Relaxed structures: Al4C3

One point defect at a time was put into strained Al4C3: C vacancy (5-fold site); C vacancy (6-fold site); Al vacancy (site 2 of 2). The perfect cell has 28 atoms. Its lattice was held, and the atoms relaxed.

Al4C3 (C2/m), under +1.2% of biaxial strain in the (11-20) plane, relaxed in PBE (GPAW):
{"group": "C2/m", "cell": {"a": 5.879, "b": 3.34, "c": 8.698, "beta": 103.02}, "sites": [["Al", "4i", 0.1285, 0, 0.3896], ["Al", "4i", 0.205, 0.5, 0.1196], ["C", "2a", 0, 0, 0], ["C", "4i", 0.2162, 0, 0.6507]]}

A neutral C vacancy (5-fold site) in Al4C3 (C2/m), under +1.2% of biaxial strain in the (11-20) plane, 28-atom cell, relaxed in PBE (GPAW):
27
Lattice="0 0 -6.6801 1.3245 -5.7276 -3.34 -8.6975 0 -3.34" pbc="T T T"
Al -6.635 -4.551 -11.702
Al -4.174 -4.999 -10.02
C -2.034 -4.497 -10.02
Al -7.142 -1.655 -10.02
C -4.725 -4.111 -8.354
Al -2.574 -3.61 -8.355
C 0.642 -2.873 -8.363
Al -4.805 -2.11 -8.392
Al -6.635 -4.551 -8.338
C -2.674 -1.637 -8.34
Al -4.145 -5.032 -6.68
C -2.017 -4.483 -6.68
Al -0.105 -3.968 -6.68
Al -7.288 -1.709 -6.68
C -5.385 -1.241 -6.68
Al -3.236 -0.733 -6.68
Al -0.743 -1.201 -5.065
C -4.725 -4.111 -5.006
Al -2.574 -3.61 -5.005
C 0.642 -2.873 -4.997
Al -4.805 -2.11 -4.968
C -2.674 -1.637 -5.021
C 1.278 -5.701 -3.34
Al -0.137 -4.048 -3.34
Al -3.001 -0.687 -3.34
C -0.037 -0.009 -3.34
Al -0.743 -1.201 -1.615

A neutral C vacancy (6-fold site) in Al4C3 (C2/m), under +1.2% of biaxial strain in the (11-20) plane, 28-atom cell, spin-polarized, relaxed in PBE (GPAW):
{"group": "C2/m", "cell": {"a": 11.757, "b": 6.68, "c": 9.336, "beta": 114.82}, "sites": [["Al", "4i", 0.1299, 0, 0.3869], ["Al", "4i", 0.13, 0.5, 0.3878], ["Al", "4i", 0.2068, 0.5, 0.1209], ["Al", "4i", 0.2093, 0, 0.1159], ["Al", "8j", 0.0468, 0.2506, 0.8834], ["Al", "8j", 0.12, 0.2495, 0.6109], ["C", "2b", 0, 0.5, 0], ["C", "4e", 0.25, 0.25, 0], ["C", "4i", 0.2172, 0, 0.6499], ["C", "4i", 0.2175, 0.5, 0.6523], ["C", "8j", 0.0321, 0.2501, 0.3482]]}

A neutral Al vacancy (site 2 of 2) in Al4C3 (C2/m), under +1.2% of biaxial strain in the (11-20) plane, 28-atom cell, spin-polarized, relaxed in PBE (GPAW):
27
Lattice="0 0 -6.6801 1.3245 -5.7276 -3.34 -8.6975 0 -3.34" pbc="T T T"
Al -6.694 -4.542 -11.731
Al -4.21 -5.009 -10.02
C -2.113 -4.518 -10.02
Al -4.853 -2.135 -8.363
Al -6.694 -4.542 -8.31
C -4.746 -4.104 -8.338
Al -2.57 -3.598 -8.349
C -2.611 -1.625 -8.332
Al -4.177 -5.013 -6.68
C -1.956 -4.454 -6.68
Al -0.009 -3.854 -6.68
Al -7.333 -1.755 -6.68
C -5.402 -1.261 -6.68
Al -3.235 -0.742 -6.68
C -8.693 -0.002 -6.68
Al -0.606 -1.22 -5.137
C -4.746 -4.104 -5.022
Al -2.57 -3.598 -5.011
Al -4.853 -2.135 -4.997
C -2.611 -1.625 -5.028
C 0.565 -2.942 -4.91
C 1.178 -5.63 -3.34
Al -0.189 -4.072 -3.34
C -5.146 -1.185 -3.34
Al -2.941 -0.664 -3.34
C 0.565 -2.942 -1.77
Al -0.606 -1.22 -1.543
